Nb2ZrTiO8 (I4/mmm)

Nb2ZrTiO8 was derived from HfZrO4 (P4/mmm; itself made from ZrO2 by substitution) by replacing Hf by Nb, then replacing 50% of the Zr by Ti in an ordered pattern.

How was it computed?
Quantum ESPRESSO relaxed the cell in PBEsol, with GBRV 1.5 ultrasoft PBEsol pseudopotentials, cutoffs of 40 Ry for the orbitals and 320 Ry for the density, and Gaussian smearing of 0.1 eV. A copy was also relaxed with the machine-learned potential MACE-MPA-0.

Computing times, on virtual CPUs of a shared server
Method | k-points | One run
PBEsol (Quantum ESPRESSO) | 7×7×7 | 3.4 min on 8 CPUs
r2SCAN (VASP) | 7×7×7 | not given
MACE-MPA-0 | n/a | under 1 s on 1 CPU
One run is the wall time to compute the 12-atom cell from scratch, at fixed geometry with those k-points, plus any analysis of its bands, orbitals and charges, which differs between methods.

A machine-learned potential finds that this structure, once disturbed, distorts and gains at least 107 meV per atom. The density of states is a broadened average over interpolated bands, and can be 20% or more from the value at the Fermi level itself. The orbitals' densities at the program's own Fermi level add up to more than the PBEsol density of states. Two such values in three are over 10% too low, and some by half. PBEsol often misses the gap of magnetic compounds like this one. The spins were started parallel, and another order may lie lower.

Where are the atoms?
data_Nb2ZrTiO8
_symmetry_space_group_name_H-M 'I4/mmm'
_symmetry_Int_Tables_number 139
_cell_length_a 4.944
_cell_length_b 4.944
_cell_length_c 9.871
_cell_angle_alpha 90
_cell_angle_beta 90
_cell_angle_gamma 90
loop_
_atom_site_label
_atom_site_fract_x
_atom_site_fract_y
_atom_site_fract_z
O1 0.2465 0.2465 0.1271
Ti1 0 0 0
Zr1 0 0 0.5
Nb1 0 0.5 0.25

What is known of its stability?
At 0 K, MACE-MPA-0 finds it unstable, with imaginary vibration at the zone centre (down to 211i cm⁻¹).

What does the calculation predict?
Property | PBEsol | MACE-MPA-0
Formation energy (eV/atom) | −2.830 | −2.812
Spin moment per atom (μB) | 0.03 | n/a
Volume per atom (Å³) | 10.05 | 10.59
Bulk modulus (GPa) | n/a | 254
Density of states within 0.4 eV of E_F (states/eV per atom) | 0.60 | n/a

It has no band gap in PBEsol, and the states at the Fermi level are mainly Nb d and Ti d.